Relaxed structures: GaBN2

In GaBN2, every Ga atom was replaced by Al, Sc or In. Each began in the structure of GaBN2, and the atoms and the lattice relaxed within its symmetry.

GaBN2 (P-6m2), unstable to distortion according to a learned potential, relaxed in LDA (ABINIT):
{"group": "P-6m2", "cell": {"a": 2.903, "c": 6.698}, "sites": [["B", "1a", 0, 0, 0], ["Ga", "1b", 0, 0, 0.5], ["N", "1d", "1/3", "2/3", 0.5], ["N", "1e", "2/3", "1/3", 0]]}

ScBN2 (P-6m2), unstable to distortion according to a learned potential, relaxed in LDA (CP2K) (doubtful: it relaxed to a cell whose proportions differ from the given one's by over 8%):
{"group": "P-6m2", "cell": {"a": 3.121, "c": 6.111}, "sites": [["B", "1a", 0, 0, 0], ["N", "1d", "1/3", "2/3", 0.5], ["N", "1e", "2/3", "1/3", 0], ["Sc", "1b", 0, 0, 0.5]]}

InBN2 (P-6m2), unstable to distortion according to a learned potential, relaxed in LDA (ABINIT):
{"group": "P-6m2", "cell": {"a": 3.196, "c": 6.488}, "sites": [["B", "1a", 0, 0, 0], ["In", "1b", 0, 0, 0.5], ["N", "1d", "1/3", "2/3", 0.5], ["N", "1e", "2/3", "1/3", 0]]}

InBN2 (P-6m2), held on the lattice of GaBN2, relaxed in rev-vdW-DF2 (VASP) (doubtful: two programs disagree under rev-vdW-DF2):
{"group": "P-6m2", "cell": {"a": 2.937, "c": 6.824}, "sites": [["B", "1a", 0, 0, 0], ["In", "1b", 0, 0, 0.5], ["N", "1d", "1/3", "2/3", 0.5], ["N", "1e", "2/3", "1/3", 0]]}

InBN2 (P-6m2), held on the lattice of GaBN2, relaxed in LDA (CP2K):
{"group": "P-6m2", "cell": {"a": 2.916, "c": 6.678}, "sites": [["B", "1a", 0, 0, 0], ["In", "1b", 0, 0, 0.5], ["N", "1d", "1/3", "2/3", 0.5], ["N", "1e", "2/3", "1/3", 0]]}
